Trigonal KIn2TiCl6 from first principles

The starting structure is a calculated one from the Alexandria database (agm004947766).

We optimised the atoms and lattice with plane-wave PBEsol in VASP, keeping the symmetry. We then ran r2SCAN (VASP) on the result. For comparison we relaxed it with the machine-learned potential PET-OMat-S.

Computing times, on virtual CPUs of a shared AMD EPYC server
Method | k-points | One run
PBEsol (VASP) | 5×5×5 | 2.3 min on 6 CPUs
r2SCAN (VASP) | 5×5×5 | 5.7 min on 6 CPUs
HSE06 (VASP) | 3×3×3 | 12 min on 16 CPUs
PET-OMat-S | n/a | under 1 s on 1 CPU
One run is the wall time to compute the 10-atom cell from scratch, at fixed geometry with those k-points, plus any analysis of its bands, orbitals and charges, which differs between methods.

PBEsol often misses the gap of magnetic compounds like this one. The density of states is a broadened average over interpolated bands, and can be 20% or more from the value at the Fermi level itself. The spins were started parallel, and another order may lie lower. The k-mesh alone can make changes of about 3% in the density of states, so its trend here is hardly resolved.

Property | Method and value
Formation energy (eV/atom) | PBEsol gives −1.360, PET-OMat-S gives −1.532
Spin moment per atom (μB) | PBEsol gives 0.10, r2SCAN gives 0.10
Volume per atom (Å³) | PBEsol gives 28.80, PET-OMat-S gives 31.39
Bulk modulus (GPa) | PET-OMat-S gives 14
Density of states at E_F (states/eV per atom) | PBEsol gives 0.69, r2SCAN gives 0.50

It has no band gap in PBEsol, and the states at the Fermi level are mainly Ti d. PBEsol+DMFT in the program w2dynamics has no result, as its self-consistent loop didn't settle.

At 0 K, PET-OMat-S finds no imaginary vibration in a supercell of 80 atoms.

{"space_group": "R3 (No. 146, hexagonal axes)", "abc_angstrom": [7.442, 7.442, 18.017], "angles": [90, 90, 120], "sites": [["Cl", "9b", 0.2993, 0.3934, 0.0782], ["Cl", "9b", 0.0389, 0.4301, 0.2327], ["K", "3a", 0, 0, 0.0013], ["Ti", "3a", 0, 0, 0.4936], ["In", "3a", 0, 0, 0.7872], ["In", "3a", 0, 0, 0.2784]]}